Relaxed structures: WHfS2Te2

In WHfS2Te2, one Te atom in 8 was replaced by As or Bi. All runs used one cell of 24 atoms, in which the atoms and the lattice relaxed.

As substituting for Te in WHfS2Te2 (P-6m2), 1 in 8, relaxed in PBE+D3(BJ) (VASP):
{"group": "P3m1", "cell": {"a": 6.979, "c": 12.623}, "sites": [["As", "1a", 0, 0, 0.3603], ["Hf", "1a", 0, 0, 0.0043], ["Hf", "3d", 0.5001, 0.0003, 0.0021], ["S", "1b", "1/3", "2/3", 0.1259], ["S", "1b", "1/3", "2/3", 0.8782], ["S", "3d", 0.3325, 0.1663, 0.1268], ["S", "3d", 0.3333, 0.1666, 0.8789], ["Te", "1a", 0, 0, 0.6514], ["Te", "3d", 0.5008, 0.0016, 0.6385], ["Te", "3d", 0.5017, 0.0034, 0.3533], ["W", "1b", "1/3", "2/3", 0.4955], ["W", "3d", 0.3112, 0.1556, 0.4951]]}

Bi substituting for Te in WHfS2Te2 (P-6m2), 1 in 8, relaxed in PBE+D3(BJ) (VASP):
{"group": "P3m1", "cell": {"a": 6.959, "c": 12.883}, "sites": [["Bi", "1a", 0, 0, 0.3288], ["Hf", "1a", 0, 0, 0.9939], ["Hf", "3d", 0.0004, 0.5002, 0.0019], ["S", "1b", "1/3", "2/3", 0.1237], ["S", "1b", "1/3", "2/3", 0.8793], ["S", "3d", 0.332, 0.166, 0.1213], ["S", "3d", 0.3357, 0.1678, 0.8779], ["Te", "1a", 0, 0, 0.6529], ["Te", "3d", 0.001, 0.5005, 0.361], ["Te", "3d", 0.5023, 0.0045, 0.6422], ["W", "1b", "1/3", "2/3", 0.5023], ["W", "3d", 0.3132, 0.1566, 0.502]]}
